Relaxed structures: PdPtS2

The Pd and Pt atoms of PdPtS2 were arranged in different patterns on the sites that they share. All patterns used one cell of 12 atoms with 6 of these sites, and the atoms and the lattice relaxed.

PdPtS2 (Pmmm), Pmmm order with 67% unlike pairs, relaxed in PBE (Quantum ESPRESSO):
{"group": "Pmmm", "cell": {"a": 3.531, "b": 3.543, "c": 6.136}, "sites": [["Pd", "1h", 0.5, 0.5, 0.5], ["Pt", "1a", 0, 0, 0], ["S", "2s", 0.5, 0, 0.2477]]}

PdPtS2 (Pmmm), Pmmm order with 33% unlike pairs, relaxed in PBE (Quantum ESPRESSO):
{"group": "Pmmm", "cell": {"a": 3.534, "b": 6.132, "c": 10.613}, "sites": [["Pd", "1h", 0.5, 0.5, 0.5], ["Pd", "2q", 0, 0, 0.3325], ["Pt", "1a", 0, 0, 0], ["Pt", "2t", 0.5, 0.5, 0.164], ["S", "2n", 0, 0.2491, 0.5], ["S", "4u", 0, 0.2516, 0.1651]]}
